Relaxed structures: Pd

Films of Pd were cut with (001), (110), (111) or (311) faces. Each has the bulk's composition, and bare surfaces. The in-plane lattice was held at the bulk's, and all atoms relaxed.

The (311) surface of Pd (Fm-3m), 10.5 Å film, relaxed in PBEsol (VASP):
9
Lattice="2.7389 0 0 -1.3694 4.5419 0 0 0 22.3516" pbc="T T F"
Pd 0 2.444 6.612
Pd 1.369 0.356 7.626
Pd 1.369 2.87 8.873
Pd 0 0.809 10.004
Pd 0 3.303 11.176
Pd 1.369 1.255 12.347
Pd 1.369 3.737 13.479
Pd 0 1.709 14.726
Pd 0 4.162 15.74
